Relaxed structures: MgSc3Zn

Films of MgSc3Zn were cut with (001), (010) or (110) faces. Each has the bulk's composition, and bare surfaces. Indices refer to the conventional cell of the ordered crystal (Cmcm). On the tetragonal axes of the simpler crystal in which Mg and Zn aren't told apart, (001) is of the type {110}, (010) is of the type {001} and (110) is of the type {112}. The in-plane lattice was held at the bulk's, and all atoms relaxed.

MgSc3Zn (Cmcm), relaxed in PBEsol:
{"group": "Cmcm", "cell": {"a": 4.683, "b": 19.008, "c": 4.677}, "sites": [["Mg", "4c", 0, 0.1545, 0.75], ["Sc", "4c", 0, 0.0575, 0.25], ["Sc", "4c", 0, 0.2495, 0.25], ["Sc", "4c", 0, 0.4395, 0.25], ["Zn", "4c", 0, 0.3412, 0.75]]}

The (001) surface of MgSc3Zn (Cmcm), 9.4 Å film, relaxed in r2SCAN:
20
Lattice="9.8858 -0.0045 0 -1.1337 4.6011 0 0 0 20.0149" pbc="T T F"
Mg 6.058 3.933 5.842
Sc 4.656 1.147 6.38
Sc 1.104 0.272 6.661
Zn 2.306 3.008 6.697
Sc 8.097 1.995 6.941
Sc 4.331 3.507 8.488
Sc 7.642 4.323 8.82
Mg 3.098 0.763 8.881
Sc 0.632 2.596 8.901
Zn 6.174 1.521 9.002
Zn 2.579 3.076 11.013
Sc 8.12 2.001 11.114
Mg 5.654 3.833 11.134
Sc 1.11 0.274 11.195
Sc 4.421 1.089 11.527
Sc 0.655 2.602 13.074
Zn 6.446 1.588 13.318
Sc 7.648 4.325 13.354
Sc 4.096 3.449 13.635
Mg 2.694 0.664 14.173

The (001) surface of MgSc3Zn (Cmcm), 9.4 Å film, relaxed in PBEsol:
20
Lattice="9.7884 0 0 -1.1205 4.5475 0 0 0 20.0149" pbc="T T F"
Mg 5.968 3.882 5.955
Sc 4.577 1.128 6.448
Sc 1.103 0.272 6.675
Zn 2.269 2.971 6.732
Sc 8.068 1.988 6.933
Sc 4.257 3.461 8.538
Sc 7.598 4.284 8.821
Mg 3.019 0.744 8.906
Sc 0.588 2.557 8.915
Zn 6.152 1.516 8.962
Sc 8.08 1.991 11.1
Zn 2.516 3.032 11.052
Mg 5.649 3.804 11.109
Sc 1.07 0.264 11.194
Sc 4.411 1.087 11.476
Sc 0.6 2.56 13.082
Zn 6.399 1.577 13.283
Sc 7.565 4.276 13.34
Sc 4.091 3.42 13.567
Mg 2.7 0.665 14.06

The (010) surface of MgSc3Zn (Cmcm), 9.5 Å film, relaxed in r2SCAN:
10
Lattice="4.7315 0 0 0 4.7387 0 0 0 20.3184" pbc="T T F"
Sc 1.183 0 6.645
Sc 3.549 2.369 6.646
Mg 3.549 0 8.371
Zn 1.183 2.369 8.375
Sc 1.183 0 10.16
Sc 3.549 2.369 10.159
Zn 3.549 0 11.943
Mg 1.183 2.369 11.947
Sc 1.183 0 13.673
Sc 3.549 2.369 13.673

The (010) surface of MgSc3Zn (Cmcm), 9.5 Å film, relaxed in PBEsol:
10
Lattice="4.6766 0 0 0 4.6835 0 0 0 20.3184" pbc="T T F"
Sc 1.169 0 6.659
Sc 3.507 2.342 6.66
Mg 3.507 0 8.381
Zn 1.169 2.342 8.389
Sc 1.169 0 10.16
Sc 3.507 2.342 10.159
Zn 3.507 0 11.93
Mg 1.169 2.342 11.937
Sc 1.169 0 13.659
Sc 3.507 2.342 13.659

The (110) surface of MgSc3Zn (Cmcm), 9.1 Å film, relaxed in r2SCAN:
20
Lattice="4.7315 0 0 0 9.8858 0 0 0 21.5445" pbc="T T F"
Sc 3.549 9.582 6.8
Mg 1.183 3.125 6.998
Sc 3.549 5.586 7.242
Zn 1.183 7.754 7.218
Sc 3.549 2.443 8.718
Sc 1.183 0.087 8.961
Sc 1.183 5.957 9.293
Mg 3.549 7.855 9.259
Zn 3.549 4.934 10.236
Sc 1.183 2.981 10.469
Sc 3.549 0.414 11.076
Zn 1.183 8.347 11.309
Mg 1.183 5.425 12.285
Sc 3.549 7.324 12.251
Sc 3.549 3.308 12.584
Sc 1.183 0.952 12.827
Zn 3.549 5.526 14.326
Sc 1.183 7.695 14.302
Mg 3.549 0.27 14.547
Sc 1.183 3.698 14.745

The (110) surface of MgSc3Zn (Cmcm), 9.1 Å film, relaxed in PBEsol:
20
Lattice="4.6766 0 0 0 9.7884 0 0 0 21.5445" pbc="T T F"
Sc 3.507 9.506 6.796
Mg 1.169 3.094 6.996
Zn 1.169 7.655 7.248
Sc 3.507 5.514 7.308
Sc 3.507 2.39 8.684
Sc 1.169 0.109 8.923
Sc 1.169 5.891 9.333
Mg 3.507 7.808 9.254
Zn 3.507 4.854 10.262
Sc 1.169 2.912 10.492
Sc 3.507 0.45 11.052
Zn 1.169 8.295 11.282
Sc 3.507 7.259 12.211
Mg 1.169 5.342 12.29
Sc 3.507 3.252 12.621
Sc 1.169 0.971 12.861
Sc 1.169 7.635 14.237
Zn 3.507 5.495 14.296
Mg 3.507 0.267 14.548
Sc 1.169 3.644 14.749
